Crystal record: SnHfGe2O7 (C2)

The starting structure is a calculated one from the Open Quantum Materials Database.

Method
The geometry is from r2SCAN (our DFT code, 500 eV cutoff) under symmetry constraints. Single-point runs followed with the hybrid HSE06 (VASP). Values from PBEsol (our DFT code) follow a separate relaxation.

Computing times, on virtual CPUs of a shared AMD EPYC server
Method | k-points | One run
r2SCAN (our DFT code) | 5×5×5 | 74 s on 1 CPU
PBEsol (our DFT code) | 5×5×5 | 38 s on 1 CPU
r2SCAN+D3(BJ)-ATM (our DFT code) | 5×5×5 | 55 s on 1 CPU
HSE06 (VASP) | 3×3×3 | not given
DD-RSH-CAM (VASP) | 3×3×3 | not given
HSE06+BSE (VASP) | 5×5×5 | not given
One run is the wall time to compute the 11-atom cell from scratch, at fixed geometry with those k-points, plus any analysis of its bands, orbitals and charges, which differs between methods. One run of DD-RSH-CAM (VASP) leaves out the run for its permittivity. The time of a method with +BSE in its name includes its semilocal bands and screening, but not the run whose gap it borrows.

Structure
data_SnHfGe2O7
_symmetry_space_group_name_H-M 'C2'
_symmetry_Int_Tables_number 5
_cell_length_a 7.192
_cell_length_b 8.664
_cell_length_c 4.862
_cell_angle_alpha 90
_cell_angle_beta 100.43
_cell_angle_gamma 90
loop_
_atom_site_label
_atom_site_fract_x
_atom_site_fract_y
_atom_site_fract_z
O1 0 0.6135 0.5
O2 0.1252 0.1962 0.2473
O3 0.1868 0.8474 0.2245
O4 0.1982 0.0305 0.753
Ge1 0.2807 0.181 0.5687
Sn1 0 0.4 0
Hf1 0 0.9991 0

Hf has 6 O at 2.04 to 2.19 Å; Ge has 4 O at 1.75 to 1.77 Å.

Properties
Property | Method and value
Band gap (eV) | r2SCAN gives 3.30, HSE06 gives 4.07, PBEsol gives 2.83
Formation energy (eV/atom) | r2SCAN gives −2.211, PBEsol gives −2.097
Volume per atom (Å³) | r2SCAN gives 13.54, PBEsol gives 13.56
Harmonic-mean electron mass (m_e) | r2SCAN gives 1.504, PBEsol gives 1.779
Harmonic-mean hole mass (m_e) | r2SCAN gives 1.97, PBEsol gives 1.81
Long-wavelength refractive index | r2SCAN gives 2.03, PBEsol gives 2.13

In r2SCAN the gap is indirect; the valence edge is mainly O p and Sn s. Excitons were added by the Bethe-Salpeter equation (HSE06+BSE, in VASP), on PBEsol bands moved rigidly to the gap of HSE06. In tests, such excitons' binding energies lay up to 35% above those of published calculations. The ions are held still. In a polar crystal their screening weakens the real binding, at times severalfold if it is well under 1 eV. The equation's k-mesh and limited bands can put its refractive index 5% off, or 10% near the absorption edge. HSE06's gap is often 1 to 3 eV too narrow in a wide-gap crystal, and about 1 eV in a thin film, which puts the excitons too low by as much, and an index up to 15% too high. In HSE06+BSE, the lowest direct exciton's binding energy is 0.49 eV, the lowest bright exciton's energy is 3.65 eV and the mean refractive index at 589 nm is 2.26. The binding energy counts from the smallest direct gap, and that exciton is bright.

Stability
At 0 K, r2SCAN finds it unstable, with imaginary vibration at the zone centre (down to 32i cm⁻¹).